Relaxed structures: Ba2NiZn

In Ba2NiZn, every Zn atom was replaced by Li, Cd or Hg. Each began in the structure of Ba2NiZn, and the atoms and the lattice relaxed within its symmetry.

Ba2NiZn (R3m), relaxed in vdW-DF3-opt2 (Quantum ESPRESSO):
{"group": "R3m", "cell": {"a": 4.358, "c": 24.557}, "sites": [["Ba", "3a", 0, 0, 0.0013], ["Ba", "3a", 0, 0, 0.8294], ["Ni", "3a", 0, 0, 0.5825], ["Zn", "3a", 0, 0, 0.2487]]}

Ba2NiZn (R3m), relaxed in LDA (VASP):
{"group": "R3m", "cell": {"a": 4.26, "c": 24.132}, "sites": [["Ba", "3a", 0, 0, 0.0006], ["Ba", "3a", 0, 0, 0.8301], ["Ni", "3a", 0, 0, 0.5825], ["Zn", "3a", 0, 0, 0.2487]]}

Ba2NiZn (R3m), relaxed in HSE06 (our DFT code):
{"group": "R3m", "cell": {"a": 4.454, "c": 25.43}, "sites": [["Ba", "3a", 0, 0, 0.001], ["Ba", "3a", 0, 0, 0.1682], ["Ni", "3a", 0, 0, 0.4176], ["Zn", "3a", 0, 0, 0.7513]]}

Ba2NiLi (R3m), relaxed in PBEsol (our DFT code):
{"group": "R3m", "cell": {"a": 4.413, "c": 24.297}, "sites": [["Ba", "3a", 0, 0, 0.0009], ["Ba", "3a", 0, 0, 0.83], ["Li", "3a", 0, 0, 0.2487], ["Ni", "3a", 0, 0, 0.5824]]}

Ba2NiLi (R3m), relaxed in vdW-DF3-opt2 (Quantum ESPRESSO):
{"group": "R3m", "cell": {"a": 4.427, "c": 24.36}, "sites": [["Ba", "3a", 0, 0, 0.1714], ["Ba", "3a", 0, 0, 0.9978], ["Li", "3a", 0, 0, 0.7513], ["Ni", "3a", 0, 0, 0.4176]]}

Ba2NiLi (R3m), relaxed in LDA (VASP):
{"group": "R3m", "cell": {"a": 4.307, "c": 23.654}, "sites": [["Ba", "3a", 0, 0, 0.1715], ["Ba", "3a", 0, 0, 0.9978], ["Li", "3a", 0, 0, 0.7513], ["Ni", "3a", 0, 0, 0.4176]]}

Ba2NiLi (R3m), relaxed in r2SCAN+rVV10 (our DFT code):
{"group": "R3m", "cell": {"a": 4.495, "c": 24.804}, "sites": [["Ba", "3a", 0, 0, 0.1694], ["Ba", "3a", 0, 0, 0.9998], ["Li", "3a", 0, 0, 0.7512], ["Ni", "3a", 0, 0, 0.4176]]}

Ba2NiLi (R3m), relaxed in HSE06 (our DFT code):
{"group": "R3m", "cell": {"a": 4.557, "c": 25.164}, "sites": [["Ba", "3a", 0, 0, 0.0008], ["Ba", "3a", 0, 0, 0.1685], ["Li", "3a", 0, 0, 0.7512], ["Ni", "3a", 0, 0, 0.4176]]}

Ba2NiCd (R3m), relaxed in PBEsol (our DFT code):
{"group": "R3m", "cell": {"a": 4.55, "c": 24.65}, "sites": [["Ba", "3a", 0, 0, 0.0007], ["Ba", "3a", 0, 0, 0.83], ["Cd", "3a", 0, 0, 0.2486], ["Ni", "3a", 0, 0, 0.5826]]}

Ba2NiCd (R3m), relaxed in vdW-DF3-opt2 (Quantum ESPRESSO):
{"group": "R3m", "cell": {"a": 4.591, "c": 24.516}, "sites": [["Ba", "3a", 0, 0, 0.1716], ["Ba", "3a", 0, 0, 0.9978], ["Cd", "3a", 0, 0, 0.7514], ["Ni", "3a", 0, 0, 0.4173]]}

Ba2NiCd (R3m), relaxed in LDA (VASP):
{"group": "R3m", "cell": {"a": 4.489, "c": 24.02}, "sites": [["Ba", "3a", 0, 0, 0.171], ["Ba", "3a", 0, 0, 0.9984], ["Cd", "3a", 0, 0, 0.7514], ["Ni", "3a", 0, 0, 0.4172]]}

Ba2NiCd (R3m), relaxed in r2SCAN+rVV10 (our DFT code):
{"group": "R3m", "cell": {"a": 4.583, "c": 25.242}, "sites": [["Ba", "3a", 0, 0, 0.1699], ["Ba", "3a", 0, 0, 0.9995], ["Cd", "3a", 0, 0, 0.7514], ["Ni", "3a", 0, 0, 0.4174]]}

Ba2NiCd (R3m), relaxed in HSE06 (our DFT code):
{"group": "R3m", "cell": {"a": 4.647, "c": 25.602}, "sites": [["Ba", "3a", 0, 0, 0.1694], ["Ba", "3a", 0, 0, 0], ["Cd", "3a", 0, 0, 0.7514], ["Ni", "3a", 0, 0, 0.4174]]}

Ba2NiHg (R3m), relaxed in PBEsol (our DFT code) (doubtful: two programs disagree under PBEsol):
{"group": "R3m", "cell": {"a": 4.556, "c": 24.486}, "sites": [["Ba", "3a", 0, 0, 0.0002], ["Ba", "3a", 0, 0, 0.1691], ["Hg", "3a", 0, 0, 0.7514], ["Ni", "3a", 0, 0, 0.4174]]}

Ba2NiHg (R3m), relaxed in vdW-DF3-opt2 (Quantum ESPRESSO):
{"group": "R3m", "cell": {"a": 4.601, "c": 24.331}, "sites": [["Ba", "3a", 0, 0, 0.0014], ["Ba", "3a", 0, 0, 0.8292], ["Hg", "3a", 0, 0, 0.2486], ["Ni", "3a", 0, 0, 0.5827]]}

Ba2NiHg (R3m), relaxed in LDA (VASP):
{"group": "R3m", "cell": {"a": 4.506, "c": 23.85}, "sites": [["Ba", "3a", 0, 0, 0.1701], ["Ba", "3a", 0, 0, 0.9993], ["Hg", "3a", 0, 0, 0.7514], ["Ni", "3a", 0, 0, 0.4173]]}

Ba2NiHg (R3m), relaxed in r2SCAN+rVV10 (our DFT code):
{"group": "R3m", "cell": {"a": 4.582, "c": 25.033}, "sites": [["Ba", "3a", 0, 0, 0.831], ["Ba", "3a", 0, 0, 0.9997], ["Hg", "3a", 0, 0, 0.2486], ["Ni", "3a", 0, 0, 0.5826]]}

Ba2NiHg (R3m), relaxed in HSE06 (our DFT code):
{"group": "R3m", "cell": {"a": 4.65, "c": 25.292}, "sites": [["Ba", "3a", 0, 0, 0.8318], ["Ba", "3a", 0, 0, 0.9989], ["Hg", "3a", 0, 0, 0.2486], ["Ni", "3a", 0, 0, 0.5827]]}

Ba2NiHg (R3m), held on the lattice of Ba2NiZn, relaxed in r2SCAN (our DFT code):
{"group": "R3m", "cell": {"a": 4.401, "c": 25.605}, "sites": [["Ba", "3a", 0, 0, 0.1717], ["Ba", "3a", 0, 0, 0.9977], ["Hg", "3a", 0, 0, 0.7515], ["Ni", "3a", 0, 0, 0.4172]]}

Ba2NiHg (R3m), held on the lattice of Ba2NiZn, relaxed in PBEsol (our DFT code):
{"group": "R3m", "cell": {"a": 4.329, "c": 24.693}, "sites": [["Ba", "3a", 0, 0, 0.1733], ["Ba", "3a", 0, 0, 0.9962], ["Hg", "3a", 0, 0, 0.7515], ["Ni", "3a", 0, 0, 0.4171]]}

Ba2NiHg (R3m), held on the lattice of Ba2NiZn, relaxed in vdW-DF3-opt2 (Quantum ESPRESSO):
{"group": "R3m", "cell": {"a": 4.358, "c": 24.556}, "sites": [["Ba", "3a", 0, 0, 0.1751], ["Ba", "3a", 0, 0, 0.9947], ["Hg", "3a", 0, 0, 0.7519], ["Ni", "3a", 0, 0, 0.4164]]}

Ba2NiHg (R3m), held on the lattice of Ba2NiZn, relaxed in LDA (VASP):
{"group": "R3m", "cell": {"a": 4.26, "c": 24.133}, "sites": [["Ba", "3a", 0, 0, 0.1751], ["Ba", "3a", 0, 0, 0.995], ["Hg", "3a", 0, 0, 0.7522], ["Ni", "3a", 0, 0, 0.4158]]}

Ba2NiHg (R3m), held on the lattice of Ba2NiZn, relaxed in r2SCAN+rVV10 (our DFT code):
{"group": "R3m", "cell": {"a": 4.364, "c": 25.263}, "sites": [["Ba", "3a", 0, 0, 0.1729], ["Ba", "3a", 0, 0, 0.9966], ["Hg", "3a", 0, 0, 0.7515], ["Ni", "3a", 0, 0, 0.4171]]}

Ba2NiHg (R3m), held on the lattice of Ba2NiZn, relaxed in HSE06 (our DFT code):
{"group": "R3m", "cell": {"a": 4.454, "c": 25.43}, "sites": [["Ba", "3a", 0, 0, 0.0017], ["Ba", "3a", 0, 0, 0.8288], ["Hg", "3a", 0, 0, 0.2485], ["Ni", "3a", 0, 0, 0.5829]]}
